Relaxed structures: ZrSeTe

Sheets with different numbers of (0001) layers were taken from layered ZrSeTe, stacked as in the bulk. Each sheet stands free in vacuum, and its atoms and in-plane lattice relaxed.

A sheet of ZrSeTe (P3m1), 2 layers, relaxed in PBE+D3(BJ) (VASP):
6
Lattice="3.8231 0 0 -1.9116 3.3109 0 0 0 22.8213" pbc="T T F"
Se 0 0 6.495
Zr 0 2.207 8.011
Te 1.912 1.104 9.905
Te 0 0 12.92
Zr 0 2.207 14.814
Se 1.912 1.104 16.33

A sheet of ZrSeTe (P3m1), 4 layers, relaxed in PBE+D3(BJ) (VASP):
12
Lattice="3.8103 0 0 -1.9051 3.2998 0 0 0 35.4154" pbc="T T F"
Se 0 0 6.469
Zr 0 2.2 7.992
Te 1.905 1.1 9.892
Te 0 0 12.899
Zr 0 2.2 14.797
Se 1.905 1.1 16.317
Se 0 0 19.172
Zr 0 2.2 20.688
Te 1.905 1.1 22.588
Se 0 0 25.525
Zr 0 2.2 27.042
Te 1.905 1.1 28.953
